Relaxed structures: AlB3P3As

In AlB3P3As, every Al atom was replaced by In or Sb. Each began in the structure of AlB3P3As, and the atoms and the lattice relaxed within its symmetry.

AlB3P3As (Cm), relaxed in PBEsol (VASP):
{"group": "Cm", "cell": {"a": 12.712, "b": 3.374, "c": 5.928, "beta": 116.82}, "sites": [["Al", "2a", 0.4962, 0, 0.1758], ["As", "2a", 0.0609, 0.5, 0.8696], ["B", "2a", 0.2453, 0.5, 0.078], ["B", "2a", 0.2569, 0, 0.5932], ["B", "2a", 0.498, 0.5, 0.6483], ["P", "2a", 0.0817, 0, 0.4414], ["P", "2a", 0.2964, 0, 0.9674], ["P", "2a", 0.3145, 0.5, 0.4763]]}

InB3P3As (Cm), relaxed in PBEsol (VASP):
{"group": "Cm", "cell": {"a": 12.942, "b": 3.419, "c": 6.103, "beta": 116.07}, "sites": [["As", "2a", 0.0614, 0.5, 0.8594], ["B", "2a", 0.0004, 0, 0.6497], ["B", "2a", 0.2412, 0.5, 0.069], ["B", "2a", 0.2588, 0, 0.5983], ["In", "2a", 0.4936, 0, 0.1738], ["P", "2a", 0.0891, 0, 0.4616], ["P", "2a", 0.2894, 0, 0.9595], ["P", "2a", 0.3161, 0.5, 0.4788]]}

SbB3P3As (Cm), unstable to distortion according to a learned potential, relaxed in PBEsol (VASP):
{"group": "Cm", "cell": {"a": 12.315, "b": 3.205, "c": 6.575, "beta": 96.31}, "sites": [["As", "2a", 0.0446, 0.5, 0.8467], ["B", "2a", 0.0121, 0, 0.6611], ["B", "2a", 0.1996, 0.5, 0.9576], ["B", "2a", 0.2786, 0, 0.6241], ["P", "2a", 0.1285, 0, 0.4776], ["P", "2a", 0.2773, 0, 0.94], ["P", "2a", 0.357, 0.5, 0.5446], ["Sb", "2a", 0.4523, 0, 0.1983]]}

SbB3P3As (Cm), held on the lattice of AlB3P3As, relaxed in r2SCAN (VASP):
{"group": "Cm", "cell": {"a": 12.749, "b": 3.388, "c": 5.947, "beta": 116.88}, "sites": [["As", "2a", 0.0572, 0.5, 0.8896], ["B", "2a", 0.2408, 0.5, 0.0502], ["B", "2a", 0.2698, 0, 0.5541], ["B", "2a", 0.4972, 0.5, 0.669], ["P", "2a", 0.1115, 0, 0.5207], ["P", "2a", 0.2682, 0, 0.8983], ["P", "2a", 0.323, 0.5, 0.4507], ["Sb", "2a", 0.4824, 0, 0.2173]]}

SbB3P3As (Cm), held on the lattice of AlB3P3As, relaxed in PBEsol (VASP):
{"group": "Cm", "cell": {"a": 12.71, "b": 3.375, "c": 5.927, "beta": 116.81}, "sites": [["As", "2a", 0.0571, 0.5, 0.8889], ["B", "2a", 0.2412, 0.5, 0.0519], ["B", "2a", 0.2711, 0, 0.5556], ["B", "2a", 0.4973, 0.5, 0.6677], ["P", "2a", 0.1116, 0, 0.5196], ["P", "2a", 0.2681, 0, 0.8991], ["P", "2a", 0.3231, 0.5, 0.4494], ["Sb", "2a", 0.4806, 0, 0.2179]]}
